Trigonal HfW4C5 from first principles

HfW4C5 was modelled from HfTa4C5 (R-3m; itself made from TaC by substitution) by replacing Ta by W.

Method
Structure relaxed by PBEsol in a DFT program. Relaxed separately: the machine-learned potential PET-OMat-S.

Computing times, on virtual CPUs of a shared Intel Xeon (Granite Rapids) server
Method | k-points | One run
PBEsol | 11×11×11 | 1.9 min on 1 CPU
r2SCAN | 11×11×11 | 3 min on 1 CPU
PET-OMat-S | n/a | under 1 s on 1 CPU
One run is the wall time to compute the 10-atom cell from scratch, at fixed geometry with those k-points, plus any analysis of its bands, orbitals and charges, which differs between methods.

A machine-learned potential finds that this structure, once disturbed, distorts and gains at least 16 meV per atom. The density of states is a broadened average over interpolated bands, and can be 20% or more from the value at the Fermi level itself. The formation energy's elemental references include diamond-cubic C.

Properties
Property | PBEsol | PET-OMat-S
Formation energy (eV/atom) | −0.077 | −0.027
Volume per atom (Å³) | 10.58 | 10.89
Bulk modulus (GPa) | n/a | 312
Density of states at E_F (states/eV per atom) | 0.42 | n/a

It has no band gap in PBEsol, and the states at the Fermi level are mainly W d. With 15×15×15 k-points in place of 11×11×11, PBEsol gives a density of states at E_F of 0.35 states/eV per atom.

Stability
At 0 K, PET-OMat-S finds it unstable, with imaginary vibration in a supercell of 40 atoms (down to 76i cm⁻¹).

Structure
The crystal is trigonal (R-3m). Its primitive cell in POSCAR format:
HfW4C5
1.0
-3.1067 0 0
1.5534 -2.6905 0
-1.5534 0.8968 12.6582
C Hf W
5 1 4
Direct
0.703 0.297 0.891
0.102 0.898 0.6941
0.5 0.5 0.5
0.898 0.102 0.3059
0.297 0.703 0.109
0 0 0
0.4014 0.5986 0.7957
0.8018 0.1982 0.5947
0.1982 0.8018 0.4053
0.5986 0.4014 0.2043